Trigonal Mg6TeSeO12 from first principles

This crystal was built from Mg3TeO6 (R-3) by replacing 50% of the Te by Se in an ordered pattern.

How was it computed?
Our DFT code relaxed the cell in PBEsol, with our DFT code's soft PAW datasets, plane waves to 420 eV, Gaussian smearing of 0.02 eV. That geometry also served for the hybrid HSE06@PBE (GPAW). A copy was also relaxed with the machine-learned potential MACE-MPA-0 and r2SCAN+rVV10 (our DFT code).

Computing times, on virtual CPUs of a shared Intel Xeon (Granite Rapids) server
Method | k-points | One run
PBEsol (our DFT code) | 4×4×4 | 48 s on 1 CPU
r2SCAN+rVV10 (our DFT code) | 4×4×4 | 73 s on 2 CPUs
HSE06@PBE (GPAW) | 2×2×2 | not given
MACE-MPA-0 | n/a | under 1 s on 1 CPU
One run is the wall time to compute the 20-atom cell from scratch, at fixed geometry with those k-points, plus any analysis of its bands, orbitals and charges, which differs between methods.

Spin-orbit coupling is left out of the properties listed below, though the crystal holds Te.

Where are the atoms?
Trigonal, R-3 (No. 148, hexagonal axes), with a = 8.494 Å, c = 10.310 Å
O 18f (0.0255, 0.1882, 0.3840), 18f (0.1927, 0.1618, 0.0966)
Mg 18f (0.4000, 0.1101, 0.0464)
Se 3a (0, 0, 0)
Te 3b (0, 0, 1/2)

Mg has 6 O at 2.02 to 2.30 Å; Te has 6 O at 1.92 Å; Se has 6 O at 1.82 Å.

What does the calculation predict?
Property | PBEsol | HSE06@PBE | MACE-MPA-0 | r2SCAN+rVV10
Band gap (eV) | 2.66 | 4.49 | n/a | 3.48
Formation energy (eV/atom) | −2.090 | n/a | −2.185 | −2.278
Volume per atom (Å³) | 10.73 | n/a | 11.03 | 10.56
Bulk modulus (GPa) | 132 | n/a | 131 | n/a
Harmonic-mean electron mass (m_e) | 0.483 | n/a | n/a | n/a
Shear modulus (GPa) | 74 | n/a | 71 | n/a

In PBEsol the gap is indirect; the valence edge is mainly O p.

What is known of its stability?
At 0 K, PBEsol finds no imaginary vibration at the zone centre. Its PBEsol energy of mixing from Mg3TeO6 and Mg3SeO6 in the R-3 structure is +9 meV/atom.